Relaxed structures: InGa2AlO6

In InGa2AlO6, a fraction x of the Al atoms was replaced by Sc. Every composition used one cell of 20 atoms with 2 of these sites, and the atoms and the lattice relaxed.

InGa2AlO6 (P1), relaxed in PBE (VASP):
20
Lattice="0.0004 -6.228 -0.0001 -6.2793 1.5574 0.0476 1.459 3.1138 -5.8536" pbc="T T T"
O -2.849 -1.557 -5.049
O -2.849 1.557 -5.049
Ga -0.014 -3.114 -4.673
Ga -0.014 0 -4.673
O 1.041 -1.557 -4.38
O 1.04 1.557 -4.379
Ga -3.242 0 -3.942
Ga -3.242 3.114 -3.942
O -1.324 -3.114 -3.249
O -1.325 0 -3.249
O -3.334 -1.557 -2.549
O -3.334 1.557 -2.549
Al -1.561 -4.671 -1.847
Al -1.562 -1.557 -1.847
O 0.218 -4.671 -1.565
O 0.218 -1.557 -1.565
In -4.838 -1.556 -1.147
In -4.838 1.558 -1.147
O -1.916 -3.114 -0.678
O -1.916 0 -0.678

In2Ga4ScAlO12 (P1), relaxed in PBE (VASP):
20
Lattice="-0.0005 -6.325 0.0007 -6.3491 1.5807 0.0551 1.4823 3.1632 -5.9358" pbc="T T T"
O -2.951 -1.593 -5.125
O -2.889 1.595 -5.07
Ga -0.013 -3.178 -4.71
Ga 0.004 0.014 -4.723
O 1.028 -1.589 -4.516
O 1.035 1.588 -4.409
Ga -3.3 -0.008 -4.015
Ga -3.316 3.17 -3.991
O -1.359 -3.092 -3.33
O -1.324 -0.07 -3.33
O -3.515 1.552 -2.662
O -3.336 -1.562 -2.611
Al -1.542 -1.594 -1.899
Sc -1.563 -4.735 -1.823
O 0.389 -4.673 -1.565
O 0.252 -1.642 -1.589
In -4.929 1.552 -1.16
In -4.731 -1.539 -1.115
O -1.982 -3.046 -0.63
O -1.934 -0.121 -0.636

InGa2ScO6 (Cm), relaxed in PBE (VASP):
{"group": "Cm", "cell": {"a": 12.731, "b": 3.193, "c": 6.279, "beta": 105.02}, "sites": [["Ga", "2a", 0.0963, 0, 0.7989], ["Ga", "2a", 0.3459, 0, 0.6829], ["In", "2a", 0.3899, 0.5, 0.1913], ["O", "2a", 0.0115, 0.5, 0.7549], ["O", "2a", 0.172, 0, 0.5706], ["O", "2a", 0.1734, 0, 0.1047], ["O", "2a", 0.3286, 0.5, 0.4626], ["O", "2a", 0.3343, 0.5, 0.8593], ["O", "2a", 0.494, 0, 0.2524], ["Sc", "2a", 0.1546, 0.5, 0.3225]]}
